Relaxed structures: PtNi4

Films of PtNi4 with (100) faces were cut to different thicknesses. Each has the bulk's composition, and bare surfaces. Indices refer to the conventional cell of the ordered crystal (C2/m). On the cubic axes of the simpler crystal in which Ni and Pt aren't told apart, (100) is of the type {211}. The in-plane lattice was held at the bulk's, and all atoms relaxed.

The (100) surface of PtNi4 (C2/m), 3.6 Å film, spin-polarized, relaxed in PBEsol (VASP):
5
Lattice="6.1629 0 0 0 2.5859 0 0 0 15.7809" pbc="T T F"
Ni 3.02 1.293 6.626
Ni 1.091 0 7.18
Pt 5.202 1.293 7.89
Ni 3.149 0 8.601
Ni 1.22 1.293 9.155

The (100) surface of PtNi4 (C2/m), 7.2 Å film, spin-polarized, relaxed in PBEsol (VASP):
10
Lattice="6.1629 0 0 0 2.5859 0 0 0 19.3741" pbc="T T F"
Ni 2.987 1.293 6.647
Ni 1.116 0 7.292
Pt 5.191 1.293 7.777
Ni 3.125 0 8.662
Ni 1.13 1.293 9.368
Ni 5.231 0 10.006
Ni 3.235 1.293 10.712
Pt 1.169 0 11.597
Ni 5.245 1.293 12.082
Ni 3.374 0 12.727

The (100) surface of PtNi4 (C2/m), 10.8 Å film, spin-polarized, relaxed in PBEsol (VASP):
15
Lattice="6.1629 0 0 0 2.5859 0 0 0 22.9672" pbc="T T F"
Ni 2.982 1.293 6.677
Ni 1.096 0 7.245
Pt 5.184 1.293 7.792
Ni 3.128 0 8.694
Ni 1.133 1.293 9.303
Ni 5.212 0 10.041
Ni 3.255 1.293 10.78
Pt 1.159 0 11.484
Ni 5.225 1.293 12.187
Ni 3.268 0 12.926
Ni 1.184 1.293 13.664
Ni 5.353 0 14.273
Pt 3.296 1.293 15.175
Ni 1.221 0 15.723
Ni 5.498 1.293 16.29
